Relaxed structures: Li2ClBr

In Li2ClBr, one Br atom in 8 was replaced by S or Te. All runs used one cell of 32 atoms, in which the atoms and the lattice relaxed.

Li2ClBr (P-4m2), relaxed in PBEsol (GPAW):
{"group": "P-4m2", "cell": {"a": 4.006, "c": 5.623}, "sites": [["Br", "1a", 0, 0, 0], ["Cl", "1c", 0.5, 0.5, 0.5], ["Li", "2g", 0, 0.5, 0.731]]}

Li2ClBr (P-4m2), relaxed in WC (SIESTA):
{"group": "P-4m2", "cell": {"a": 4.035, "c": 5.665}, "sites": [["Br", "1a", 0, 0, 0], ["Cl", "1c", 0.5, 0.5, 0.5], ["Li", "2g", 0, 0.5, 0.7312]]}

S substituting for Br in Li2ClBr (P-4m2), 1 in 8, spin-polarized, relaxed in r2SCAN (VASP):
{"group": "I-42m", "cell": {"a": 11.155, "c": 11.424}, "sites": [["Br", "2b", 0, 0, 0.5], ["Br", "4c", 0, 0.5, 0], ["Br", "8i", 0.2415, 0.2415, 0.0019], ["Cl", "16j", 0.0016, 0.2504, 0.7459], ["Li", "8i", 0.116, 0.116, 0.1413], ["Li", "8i", 0.1292, 0.1292, 0.6298], ["Li", "16j", 0.125, 0.3734, 0.8667], ["S", "2a", 0, 0, 0]]}

S substituting for Br in Li2ClBr (P-4m2), 1 in 8, spin-polarized, relaxed in PBEsol (GPAW):
{"group": "I-42m", "cell": {"a": 11.119, "c": 11.557}, "sites": [["Br", "2b", 0, 0, 0.5], ["Br", "4c", 0, 0.5, 0], ["Br", "8i", 0.2395, 0.2395, 0.0011], ["Cl", "16j", 0.0006, 0.2502, 0.744], ["Li", "8i", 0.1147, 0.1147, 0.1414], ["Li", "8i", 0.1297, 0.1297, 0.6281], ["Li", "16j", 0.1223, 0.3719, 0.8661], ["S", "2a", 0, 0, 0]]}

S substituting for Br in Li2ClBr (P-4m2), 1 in 8, spin-polarized, relaxed in WC (SIESTA):
{"group": "I-42m", "cell": {"a": 11.171, "c": 11.695}, "sites": [["Br", "2b", 0, 0, 0.5], ["Br", "4c", 0, 0.5, 0], ["Br", "8i", 0.239, 0.239, 0.0011], ["Cl", "16j", 0.0007, 0.2502, 0.744], ["Li", "8i", 0.1143, 0.1143, 0.1414], ["Li", "8i", 0.13, 0.13, 0.6278], ["Li", "16j", 0.1224, 0.3719, 0.8662], ["S", "2a", 0, 0, 0]]}

Te substituting for Br in Li2ClBr (P-4m2), 1 in 8, spin-polarized, relaxed in r2SCAN (VASP):
{"group": "I-42m", "cell": {"a": 11.297, "c": 11.48}, "sites": [["Br", "2b", 0, 0, 0.5], ["Br", "4c", 0, 0.5, 0], ["Br", "8i", 0.2488, 0.2488, 0.0012], ["Cl", "16j", 0.0001, 0.2549, 0.2565], ["Li", "8i", 0.125, 0.125, 0.6339], ["Li", "8i", 0.1328, 0.1328, 0.1519], ["Li", "16j", 0.1211, 0.3727, 0.8686], ["Te", "2a", 0, 0, 0]]}

Te substituting for Br in Li2ClBr (P-4m2), 1 in 8, spin-polarized, relaxed in PBEsol (GPAW):
{"group": "I-42m", "cell": {"a": 11.279, "c": 11.544}, "sites": [["Br", "2b", 0, 0, 0.5], ["Br", "4c", 0, 0.5, 0], ["Br", "8i", 0.2454, 0.2454, 0.0017], ["Cl", "16j", 0.0005, 0.2548, 0.7411], ["Li", "8i", 0.1264, 0.1264, 0.6306], ["Li", "8i", 0.13, 0.13, 0.1545], ["Li", "16j", 0.1202, 0.3715, 0.8685], ["Te", "2a", 0, 0, 0]]}

Te substituting for Br in Li2ClBr (P-4m2), 1 in 8, spin-polarized, relaxed in WC (SIESTA):
{"group": "I-42m", "cell": {"a": 11.34, "c": 11.68}, "sites": [["Br", "2b", 0, 0, 0.5], ["Br", "4c", 0, 0.5, 0], ["Br", "8i", 0.2448, 0.2448, 0.0027], ["Cl", "16j", 0.0003, 0.2552, 0.7404], ["Li", "8i", 0.1262, 0.1262, 0.6304], ["Li", "8i", 0.1293, 0.1293, 0.1554], ["Li", "16j", 0.1197, 0.3707, 0.8692], ["Te", "2a", 0, 0, 0]]}
